Relaxed structures: PtCuAl4

In PtCuAl4, every Pt atom was replaced by Co, Ru or Ir. Each began in the structure of PtCuAl4, and the atoms and the lattice relaxed within its symmetry.

PtCuAl4 (R-3m), relaxed in optB86b-vdW (VASP):
{"group": "R-3m", "cell": {"a": 4.129, "c": 20.309}, "sites": [["Al", "6c", 0, 0, 0.1267], ["Al", "6c", 0, 0, 0.3774], ["Cu", "3b", 0, 0, 0.5], ["Pt", "3a", 0, 0, 0]]}

PtCuAl4 (R-3m), relaxed in MS0 (VASP):
{"group": "R-3m", "cell": {"a": 4.115, "c": 20.158}, "sites": [["Al", "6c", 0, 0, 0.127], ["Al", "6c", 0, 0, 0.3769], ["Cu", "3b", 0, 0, 0.5], ["Pt", "3a", 0, 0, 0]]}

PtCuAl4 (R-3m), relaxed in revTPSS (VASP):
{"group": "R-3m", "cell": {"a": 4.105, "c": 20.212}, "sites": [["Al", "6c", 0, 0, 0.1268], ["Al", "6c", 0, 0, 0.3776], ["Cu", "3b", 0, 0, 0.5], ["Pt", "3a", 0, 0, 0]]}

PtCuAl4 (R-3m), relaxed in HSE06 (our DFT code):
{"group": "R-3m", "cell": {"a": 4.116, "c": 20.375}, "sites": [["Al", "6c", 0, 0, 0.1257], ["Al", "6c", 0, 0, 0.3771], ["Cu", "3b", 0, 0, 0.5], ["Pt", "3a", 0, 0, 0]]}

CoCuAl4 (R-3m), relaxed in PBEsol (our DFT code):
{"group": "R-3m", "cell": {"a": 4.01, "c": 19.683}, "sites": [["Al", "6c", 0, 0, 0.1212], ["Al", "6c", 0, 0, 0.3704], ["Co", "3a", 0, 0, 0], ["Cu", "3b", 0, 0, 0.5]]}

CoCuAl4 (R-3m), relaxed in optB86b-vdW (VASP):
{"group": "R-3m", "cell": {"a": 4.031, "c": 19.784}, "sites": [["Al", "6c", 0, 0, 0.1211], ["Al", "6c", 0, 0, 0.3702], ["Co", "3a", 0, 0, 0], ["Cu", "3b", 0, 0, 0.5]]}

CoCuAl4 (R-3m), relaxed in MS0 (VASP):
{"group": "R-3m", "cell": {"a": 4.008, "c": 19.706}, "sites": [["Al", "6c", 0, 0, 0.1208], ["Al", "6c", 0, 0, 0.3704], ["Co", "3a", 0, 0, 0], ["Cu", "3b", 0, 0, 0.5]]}

CoCuAl4 (R-3m), relaxed in revTPSS (VASP):
{"group": "R-3m", "cell": {"a": 4.008, "c": 19.655}, "sites": [["Al", "6c", 0, 0, 0.1212], ["Al", "6c", 0, 0, 0.3703], ["Co", "3a", 0, 0, 0], ["Cu", "3b", 0, 0, 0.5]]}

CoCuAl4 (R-3m), relaxed in HSE06 (our DFT code):
{"group": "R-3m", "cell": {"a": 4.042, "c": 19.539}, "sites": [["Al", "6c", 0, 0, 0.1208], ["Al", "6c", 0, 0, 0.368], ["Co", "3a", 0, 0, 0], ["Cu", "3b", 0, 0, 0.5]]}

RuCuAl4 (R-3m), relaxed in optB86b-vdW (VASP):
{"group": "R-3m", "cell": {"a": 4.101, "c": 20.374}, "sites": [["Al", "6c", 0, 0, 0.1249], ["Al", "6c", 0, 0, 0.3738], ["Cu", "3b", 0, 0, 0.5], ["Ru", "3a", 0, 0, 0]]}

RuCuAl4 (R-3m), relaxed in MS0 (VASP):
{"group": "R-3m", "cell": {"a": 4.079, "c": 20.299}, "sites": [["Al", "6c", 0, 0, 0.1249], ["Al", "6c", 0, 0, 0.3743], ["Cu", "3b", 0, 0, 0.5], ["Ru", "3a", 0, 0, 0]]}

RuCuAl4 (R-3m), relaxed in revTPSS (VASP):
{"group": "R-3m", "cell": {"a": 4.077, "c": 20.269}, "sites": [["Al", "6c", 0, 0, 0.1251], ["Al", "6c", 0, 0, 0.3743], ["Cu", "3b", 0, 0, 0.5], ["Ru", "3a", 0, 0, 0]]}

RuCuAl4 (R-3m), relaxed in HSE06 (our DFT code):
{"group": "R-3m", "cell": {"a": 4.095, "c": 20.35}, "sites": [["Al", "6c", 0, 0, 0.1236], ["Al", "6c", 0, 0, 0.3717], ["Cu", "3b", 0, 0, 0.5], ["Ru", "3a", 0, 0, 0]]}

IrCuAl4 (R-3m), relaxed in PBEsol (our DFT code):
{"group": "R-3m", "cell": {"a": 4.091, "c": 20.197}, "sites": [["Al", "6c", 0, 0, 0.1254], ["Al", "6c", 0, 0, 0.3754], ["Cu", "3b", 0, 0, 0.5], ["Ir", "3a", 0, 0, 0]]}

IrCuAl4 (R-3m), relaxed in optB86b-vdW (VASP):
{"group": "R-3m", "cell": {"a": 4.115, "c": 20.284}, "sites": [["Al", "6c", 0, 0, 0.1254], ["Al", "6c", 0, 0, 0.3751], ["Cu", "3b", 0, 0, 0.5], ["Ir", "3a", 0, 0, 0]]}

IrCuAl4 (R-3m), relaxed in MS0 (VASP):
{"group": "R-3m", "cell": {"a": 4.098, "c": 20.161}, "sites": [["Al", "6c", 0, 0, 0.1255], ["Al", "6c", 0, 0, 0.3749], ["Cu", "3b", 0, 0, 0.5], ["Ir", "3a", 0, 0, 0]]}

IrCuAl4 (R-3m), relaxed in revTPSS (VASP):
{"group": "R-3m", "cell": {"a": 4.089, "c": 20.185}, "sites": [["Al", "6c", 0, 0, 0.1255], ["Al", "6c", 0, 0, 0.3755], ["Cu", "3b", 0, 0, 0.5], ["Ir", "3a", 0, 0, 0]]}

IrCuAl4 (R-3m), relaxed in HSE06 (our DFT code):
{"group": "R-3m", "cell": {"a": 4.131, "c": 20.064}, "sites": [["Al", "6c", 0, 0, 0.1256], ["Al", "6c", 0, 0, 0.3727], ["Cu", "3b", 0, 0, 0.5], ["Ir", "3a", 0, 0, 0]]}

CoCuAl4 (R-3m), held on the lattice of PtCuAl4, relaxed in r2SCAN (our DFT code):
{"group": "R-3m", "cell": {"a": 4.112, "c": 20.253}, "sites": [["Al", "6c", 0, 0, 0.1202], ["Al", "6c", 0, 0, 0.3693], ["Co", "3a", 0, 0, 0], ["Cu", "3b", 0, 0, 0.5]]}

CoCuAl4 (R-3m), held on the lattice of PtCuAl4, relaxed in PBEsol (our DFT code):
{"group": "R-3m", "cell": {"a": 4.108, "c": 20.214}, "sites": [["Al", "6c", 0, 0, 0.1203], ["Al", "6c", 0, 0, 0.3694], ["Co", "3a", 0, 0, 0], ["Cu", "3b", 0, 0, 0.5]]}

CoCuAl4 (R-3m), held on the lattice of PtCuAl4, relaxed in optB86b-vdW (VASP):
{"group": "R-3m", "cell": {"a": 4.129, "c": 20.31}, "sites": [["Al", "6c", 0, 0, 0.1201], ["Al", "6c", 0, 0, 0.3691], ["Co", "3a", 0, 0, 0], ["Cu", "3b", 0, 0, 0.5]]}

CoCuAl4 (R-3m), held on the lattice of PtCuAl4, relaxed in MS0 (VASP):
{"group": "R-3m", "cell": {"a": 4.115, "c": 20.157}, "sites": [["Al", "6c", 0, 0, 0.12], ["Al", "6c", 0, 0, 0.369], ["Co", "3a", 0, 0, 0], ["Cu", "3b", 0, 0, 0.5]]}

CoCuAl4 (R-3m), held on the lattice of PtCuAl4, relaxed in revTPSS (VASP):
{"group": "R-3m", "cell": {"a": 4.105, "c": 20.213}, "sites": [["Al", "6c", 0, 0, 0.1202], ["Al", "6c", 0, 0, 0.3693], ["Co", "3a", 0, 0, 0], ["Cu", "3b", 0, 0, 0.5]]}

CoCuAl4 (R-3m), held on the lattice of PtCuAl4, relaxed in HSE06 (our DFT code):
{"group": "R-3m", "cell": {"a": 4.117, "c": 20.372}, "sites": [["Al", "6c", 0, 0, 0.1183], ["Al", "6c", 0, 0, 0.3673], ["Co", "3a", 0, 0, 0], ["Cu", "3b", 0, 0, 0.5]]}
